Relaxed structures: NiCu

In NiCu, every Cu atom was replaced by Mn or Fe. Each began in the structure of NiCu, and the atoms and the lattice relaxed within its symmetry.

NiMn (R-3m), relaxed in LDA (Quantum ESPRESSO):
{"group": "R-3m", "cell": {"a": 2.399, "c": 12.03}, "sites": [["Mn", "3a", 0, 0, 0], ["Ni", "3b", 0, 0, 0.5]]}
